Crystal record: In5B2Sb7 (R3m)

This crystal was derived from In5Ga2Sb7 (R3m; itself made from InSb by substitution) by replacing Ga by B.

Method
VASP relaxed the cell in PBE, with PBE PAW potentials (B, In_d, Sb), a 520 eV cutoff, Gaussian smearing of 0.02 eV. A copy was also relaxed with the machine-learned potential MACE-MPA-0.

Computing times, on virtual CPUs of a shared server
Method | k-points | One run
PBE (VASP) | 7×7×7 | 4.4 min on 12 CPUs
MACE-MPA-0 | n/a | under 1 s on 1 CPU
One run is the wall time to compute the 14-atom cell from scratch, at fixed geometry with those k-points, plus any analysis of its bands, orbitals and charges, which differs between methods.

Structure
Trigonal, R3m (No. 160, hexagonal axes), with a = 4.426 Å, c = 77.232 Å
B 3a (0, 0, 0.1447), 3a (0, 0, 0.2857)
In 3a (0, 0, 0.9966), 3a (0, 0, 0.7145), 3a (0, 0, 0.4325), 3a (0, 0, 0.8556), 3a (0, 0, 0.5736)
Sb 3a (0, 0, 0.0333), 3a (0, 0, 0.7513), 3a (0, 0, 0.4696), 3a (0, 0, 0.1743), 3a (0, 0, 0.8923), 3a (0, 0, 0.6106), 3a (0, 0, 0.3154)

In has 4 Sb at 2.79 to 2.86 Å; B has 4 Sb at 2.29 to 2.64 Å.

Properties
Method | Formation energy (eV/atom) | Volume per atom (Å³) | Bulk modulus (GPa)
PBE | 0.255 | 31.20 | n/a
MACE-MPA-0 | 0.223 | 31.02 | 47

It has no band gap in PBE.

Stability
At 0 K, MACE-MPA-0 finds no imaginary vibration in a supercell of 56 atoms. In PBE it is unstable against its elements.